Relaxed structures: W2MoO9

Hydrostatic pressure was applied to W2MoO9. The atoms and the lattice relaxed at each pressure.

W2MoO9 (P4/mmm), at 2.5 GPa, relaxed in PBE (VASP):
{"group": "P4/mmm", "cell": {"a": 3.816, "c": 11.447}, "sites": [["Mo", "1b", 0, 0, 0.5], ["O", "1a", 0, 0, 0], ["O", "2e", 0, 0.5, 0.5], ["O", "2g", 0, 0, 0.3339], ["O", "4i", 0, 0.5, 0.1671], ["W", "2g", 0, 0, 0.1671]]}

W2MoO9 (P4/mmm), at 5 GPa, relaxed in PBE (VASP):
{"group": "P4/mmm", "cell": {"a": 3.803, "c": 11.407}, "sites": [["Mo", "1b", 0, 0, 0.5], ["O", "1a", 0, 0, 0], ["O", "2e", 0, 0.5, 0.5], ["O", "2g", 0, 0, 0.3339], ["O", "4i", 0, 0.5, 0.1671], ["W", "2g", 0, 0, 0.1671]]}

W2MoO9 (P4/mmm), at 7.5 GPa, relaxed in PBE (VASP):
{"group": "P4/mmm", "cell": {"a": 3.79, "c": 11.369}, "sites": [["Mo", "1b", 0, 0, 0.5], ["O", "1a", 0, 0, 0], ["O", "2e", 0, 0.5, 0.5], ["O", "2g", 0, 0, 0.334], ["O", "4i", 0, 0.5, 0.1672], ["W", "2g", 0, 0, 0.1671]]}

W2MoO9 (P4/mmm), at 10 GPa, relaxed in PBE (VASP):
{"group": "P4/mmm", "cell": {"a": 3.778, "c": 11.333}, "sites": [["Mo", "1b", 0, 0, 0.5], ["O", "1a", 0, 0, 0], ["O", "2e", 0, 0.5, 0.5], ["O", "2g", 0, 0, 0.334], ["O", "4i", 0, 0.5, 0.1672], ["W", "2g", 0, 0, 0.1671]]}
